Computed properties of Pb4CdSe2Te3 (Cm)

This crystal was built from Pb4HgSe2Te3 (Cm; itself made from PbTe by substitution) by replacing Hg by Cd. Relaxed with PBEsol (VASP) in place of PBEsol (GPAW), this cell has a mean distance to the nearest neighbour of 3.02 Å in place of 2.97 Å, so its geometry is uncertain.

The geometry is from HSE06 (VASP, 450 eV cutoff) under symmetry constraints. Single-point runs followed with v2-sregTM (VASP). Values from r2SCAN (VASP) and the machine-learned potential PET-OMAD-S follow a separate relaxation.

Computing times, on virtual CPUs of a shared Intel Xeon server
Method | k-points | One run
HSE06 (VASP) | 3×3×3 | 8.3 min on 16 CPUs
r2SCAN (VASP) | 6×6×6 | 4.5 min on 16 CPUs
v2-sregTM (VASP) | 6×6×6 | 3 min on 6 CPUs
PET-OMAD-S | n/a | under 1 s on 1 CPU
One run is the wall time to compute the 10-atom cell from scratch, at fixed geometry with those k-points, plus any analysis of its bands, orbitals and charges, which differs between methods. Semilocal runs correct the energies, forces and stresses of HSE06 (VASP) for a coarse k-mesh, and a single run's time leaves them out.

Spin-orbit coupling is left out of the properties listed below, though the crystal holds Pb and Te. v2-sregTM is a simplified and regularised form of Tao and Mo's meta-GGA. v2-sregTM typically makes a semiconductor's gap 0.9 eV too narrow. The HSE06 k-mesh is coarse, which can put its gap about 0.1 eV off.

Band gap (eV): HSE06 gives 1.02, r2SCAN gives 0.86, v2-sregTM gives 0.75
Formation energy (eV/atom): HSE06 gives −0.496, r2SCAN gives −0.540, PET-OMAD-S gives −0.403
Volume per atom (Å³): HSE06 gives 31.63, r2SCAN gives 31.78, PET-OMAD-S gives 29.97
Bulk modulus (GPa): PET-OMAD-S gives 45
Harmonic-mean hole mass (m_e): r2SCAN gives 0.21

In HSE06 the gap is indirect. PBEsol in the program GPAW disagrees on the band gap, giving 0.32 eV.

At 0 K, PET-OMAD-S finds no imaginary vibration in a supercell of 80 atoms.

The crystal is monoclinic (Cm). Its primitive cell in extended XYZ format, in Å:
10
Lattice="0 -4.4059 0 -7.4717 2.203 -0.164 -2.2507 2.203 -9.6584" pbc="T T T"
Se -7.101 0 -4.013
Se -3.112 0 -5.948
Te -7.414 -2.203 -0.238
Te -3.17 -2.203 -2.264
Te -6.479 2.203 -7.884
Cd -1.109 0 -2.733
Pb -4.857 -2.203 -4.896
Pb -8.425 0 -6.618
Pb -4.235 0 -8.627
Pb -5.32 0 -1.145

Cd has 2 Se at 2.88 and 3 Te at 2.90 to 3.05 Å.